Relaxed structures: BaTiO3

Shear strain was applied to BaTiO3 between [001] and [110]. The strain is the decrease of the right angle between them, in hundredths of a radian. Only the atoms relaxed in the strained cells.

BaTiO3 (Pm-3m), unstable to distortion according to a learned potential, relaxed in PBE (Quantum ESPRESSO):
{"group": "Pm-3m", "cell": {"a": 4.016}, "sites": [["Ba", "1a", 0, 0, 0], ["O", "3c", 0, 0.5, 0.5], ["Ti", "1b", 0.5, 0.5, 0.5]]}

BaTiO3 (Pm-3m), +1.12% shear strain between [001] and [110], relaxed in PBE (Quantum ESPRESSO):
{"group": "C2/m", "cell": {"a": 5.68, "b": 5.68, "c": 4.016, "beta": 90.64}, "sites": [["Ba", "2a", 0, 0, 0], ["O", "2b", 0, 0.5, 0], ["O", "4f", 0.25, 0.25, 0.5], ["Ti", "2d", 0, 0.5, 0.5]]}

BaTiO3 (Pm-3m), +2.25% shear strain between [001] and [110], relaxed in PBE (Quantum ESPRESSO):
{"group": "C2/m", "cell": {"a": 5.68, "b": 5.68, "c": 4.016, "beta": 91.29}, "sites": [["Ba", "2a", 0, 0, 0], ["O", "2b", 0, 0.5, 0], ["O", "4f", 0.25, 0.25, 0.5], ["Ti", "2d", 0, 0.5, 0.5]]}

BaTiO3 (Pm-3m), +3.38% shear strain between [001] and [110], relaxed in PBE (Quantum ESPRESSO):
{"group": "C2/m", "cell": {"a": 5.68, "b": 5.68, "c": 4.017, "beta": 91.94}, "sites": [["Ba", "2a", 0, 0, 0], ["O", "2b", 0, 0.5, 0], ["O", "4f", 0.25, 0.25, 0.5], ["Ti", "2d", 0, 0.5, 0.5]]}
